Relaxed structures: Mg2Y6N

Biaxial strain was applied to Mg2Y6N in the (001) plane. Positive strain is tensile. Indices refer to the conventional cell of the ordered crystal (Fm-3m). The atoms and the rest of the lattice relaxed, so that the only stress is the imposed one.

Mg2Y6N (Fm-3m), relaxed in r2SCAN (our DFT code):
{"group": "Fm-3m", "cell": {"a": 9.891}, "sites": [["Mg", "8c", 0.25, 0.25, 0.25], ["N", "4a", 0, 0, 0], ["Y", "24e", 0, 0, 0.2426]]}

Mg2Y6N (Fm-3m), relaxed in PBEsol+D3(BJ) (our DFT code):
{"group": "Fm-3m", "cell": {"a": 9.62}, "sites": [["Mg", "8c", 0.25, 0.25, 0.25], ["N", "4a", 0, 0, 0], ["Y", "24e", 0, 0, 0.2443]]}

Mg2Y6N (Fm-3m), relaxed in r2SCAN+SOC (our DFT code):
{"group": "Fm-3m", "cell": {"a": 9.892}, "sites": [["Mg", "8c", 0.25, 0.25, 0.25], ["N", "4a", 0, 0, 0], ["Y", "24e", 0, 0, 0.2426]]}

Mg2Y6N (Fm-3m), -0.8% biaxial strain in the (001) plane, relaxed in r2SCAN (our DFT code):
{"group": "I4/mmm", "cell": {"a": 6.939, "c": 9.954}, "sites": [["Mg", "4d", 0, 0.5, 0.25], ["N", "2a", 0, 0, 0], ["Y", "4e", 0, 0, 0.2416], ["Y", "8h", 0.2435, 0.2435, 0]]}

Mg2Y6N (Fm-3m), -0.8% biaxial strain in the (001) plane, relaxed in PBEsol (VASP):
{"group": "I4/mmm", "cell": {"a": 6.841, "c": 9.818}, "sites": [["Mg", "4d", 0, 0.5, 0.25], ["N", "2a", 0, 0, 0], ["Y", "4e", 0, 0, 0.2419], ["Y", "8h", 0.244, 0.244, 0]]}

Mg2Y6N (Fm-3m), -0.8% biaxial strain in the (001) plane, relaxed in PBEsol+D3(BJ) (our DFT code):
{"group": "I4/mmm", "cell": {"a": 6.748, "c": 9.684}, "sites": [["Mg", "4d", 0, 0.5, 0.25], ["N", "2a", 0, 0, 0], ["Y", "4e", 0, 0, 0.2431], ["Y", "8h", 0.2453, 0.2453, 0]]}

Mg2Y6N (Fm-3m), -0.8% biaxial strain in the (001) plane, relaxed in r2SCAN+SOC (our DFT code):
{"group": "I4/mmm", "cell": {"a": 6.938, "c": 9.948}, "sites": [["Mg", "4d", 0, 0.5, 0.25], ["N", "2a", 0, 0, 0], ["Y", "4e", 0, 0, 0.2417], ["Y", "8h", 0.2435, 0.2435, 0]]}

Mg2Y6N (Fm-3m), -0.8% biaxial strain in the (001) plane, relaxed in HSE06 (our DFT code):
{"group": "I4/mmm", "cell": {"a": 6.94, "c": 9.953}, "sites": [["Mg", "4d", 0, 0.5, 0.25], ["N", "2a", 0, 0, 0], ["Y", "4e", 0, 0, 0.241], ["Y", "8h", 0.2427, 0.2427, 0]]}

Mg2Y6N (Fm-3m), -1.6% biaxial strain in the (001) plane, relaxed in r2SCAN (our DFT code):
{"group": "I4/mmm", "cell": {"a": 6.883, "c": 10.015}, "sites": [["Mg", "4d", 0, 0.5, 0.25], ["N", "2a", 0, 0, 0], ["Y", "4e", 0, 0, 0.2407], ["Y", "8h", 0.2444, 0.2444, 0]]}

Mg2Y6N (Fm-3m), -1.6% biaxial strain in the (001) plane, relaxed in PBEsol (VASP):
{"group": "I4/mmm", "cell": {"a": 6.786, "c": 9.882}, "sites": [["Mg", "4d", 0, 0.5, 0.25], ["N", "2a", 0, 0, 0], ["Y", "4e", 0, 0, 0.2408], ["Y", "8h", 0.245, 0.245, 0]]}

Mg2Y6N (Fm-3m), -1.6% biaxial strain in the (001) plane, relaxed in PBEsol+D3(BJ) (our DFT code):
{"group": "I4/mmm", "cell": {"a": 6.694, "c": 9.747}, "sites": [["Mg", "4d", 0, 0.5, 0.25], ["N", "2a", 0, 0, 0], ["Y", "4e", 0, 0, 0.2419], ["Y", "8h", 0.2463, 0.2463, 0]]}

Mg2Y6N (Fm-3m), -1.6% biaxial strain in the (001) plane, relaxed in r2SCAN+SOC (our DFT code):
{"group": "I4/mmm", "cell": {"a": 6.882, "c": 10.006}, "sites": [["Mg", "4d", 0, 0.5, 0.25], ["N", "2a", 0, 0, 0], ["Y", "4e", 0, 0, 0.2407], ["Y", "8h", 0.2445, 0.2445, 0]]}

Mg2Y6N (Fm-3m), -1.6% biaxial strain in the (001) plane, relaxed in HSE06 (our DFT code):
{"group": "I4/mmm", "cell": {"a": 6.884, "c": 10.011}, "sites": [["Mg", "4d", 0, 0.5, 0.25], ["N", "2a", 0, 0, 0], ["Y", "4e", 0, 0, 0.2402], ["Y", "8h", 0.2437, 0.2437, 0]]}

Mg2Y6N (Fm-3m), -2.4% biaxial strain in the (001) plane, relaxed in r2SCAN (our DFT code):
{"group": "I4/mmm", "cell": {"a": 6.827, "c": 10.076}, "sites": [["Mg", "4d", 0, 0.5, 0.25], ["N", "2a", 0, 0, 0], ["Y", "4e", 0, 0, 0.2397], ["Y", "8h", 0.2453, 0.2453, 0]]}

Mg2Y6N (Fm-3m), -2.4% biaxial strain in the (001) plane, relaxed in PBEsol (VASP):
{"group": "I4/mmm", "cell": {"a": 6.731, "c": 9.946}, "sites": [["Mg", "4d", 0, 0.5, 0.25], ["N", "2a", 0, 0, 0], ["Y", "4e", 0, 0, 0.2397], ["Y", "8h", 0.246, 0.246, 0]]}

Mg2Y6N (Fm-3m), -2.4% biaxial strain in the (001) plane, relaxed in PBEsol+D3(BJ) (our DFT code):
{"group": "I4/mmm", "cell": {"a": 6.639, "c": 9.81}, "sites": [["Mg", "4d", 0, 0.5, 0.25], ["N", "2a", 0, 0, 0], ["Y", "4e", 0, 0, 0.2407], ["Y", "8h", 0.2473, 0.2473, 0]]}

Mg2Y6N (Fm-3m), -2.4% biaxial strain in the (001) plane, relaxed in r2SCAN+SOC (our DFT code):
{"group": "I4/mmm", "cell": {"a": 6.826, "c": 10.067}, "sites": [["Mg", "4d", 0, 0.5, 0.25], ["N", "2a", 0, 0, 0], ["Y", "4e", 0, 0, 0.2398], ["Y", "8h", 0.2454, 0.2454, 0]]}

Mg2Y6N (Fm-3m), -2.4% biaxial strain in the (001) plane, relaxed in HSE06 (our DFT code):
{"group": "I4/mmm", "cell": {"a": 6.828, "c": 10.069}, "sites": [["Mg", "4d", 0, 0.5, 0.25], ["N", "2a", 0, 0, 0], ["Y", "4e", 0, 0, 0.2394], ["Y", "8h", 0.2446, 0.2446, 0]]}

Mg2Y6N (Fm-3m), -2.4% biaxial strain in the (001) plane, other dimensions held, relaxed in r2SCAN (our DFT code):
{"group": "I4/mmm", "cell": {"a": 6.827, "c": 9.892}, "sites": [["Mg", "4d", 0, 0.5, 0.25], ["N", "2a", 0, 0, 0], ["Y", "4e", 0, 0, 0.2418], ["Y", "8h", 0.2451, 0.2451, 0]]}

Mg2Y6N (Fm-3m), -2.4% biaxial strain in the (001) plane, other dimensions held, relaxed in PBEsol (VASP):
{"group": "I4/mmm", "cell": {"a": 6.731, "c": 9.753}, "sites": [["Mg", "4d", 0, 0.5, 0.25], ["N", "2a", 0, 0, 0], ["Y", "4e", 0, 0, 0.2421], ["Y", "8h", 0.2457, 0.2457, 0]]}

Mg2Y6N (Fm-3m), -2.4% biaxial strain in the (001) plane, other dimensions held, relaxed in PBEsol+D3(BJ) (our DFT code):
{"group": "I4/mmm", "cell": {"a": 6.639, "c": 9.62}, "sites": [["Mg", "4d", 0, 0.5, 0.25], ["N", "2a", 0, 0, 0], ["Y", "4e", 0, 0, 0.2431], ["Y", "8h", 0.2469, 0.2469, 0]]}

Mg2Y6N (Fm-3m), -2.4% biaxial strain in the (001) plane, other dimensions held, relaxed in r2SCAN+SOC (our DFT code):
{"group": "I4/mmm", "cell": {"a": 6.826, "c": 9.891}, "sites": [["Mg", "4d", 0, 0.5, 0.25], ["N", "2a", 0, 0, 0], ["Y", "4e", 0, 0, 0.2417], ["Y", "8h", 0.2452, 0.2452, 0]]}

Mg2Y6N (Fm-3m), -2.4% biaxial strain in the (001) plane, other dimensions held, relaxed in HSE06 (our DFT code):
{"group": "I4/mmm", "cell": {"a": 6.828, "c": 9.893}, "sites": [["Mg", "4d", 0, 0.5, 0.25], ["N", "2a", 0, 0, 0], ["Y", "4e", 0, 0, 0.2413], ["Y", "8h", 0.2444, 0.2444, 0]]}
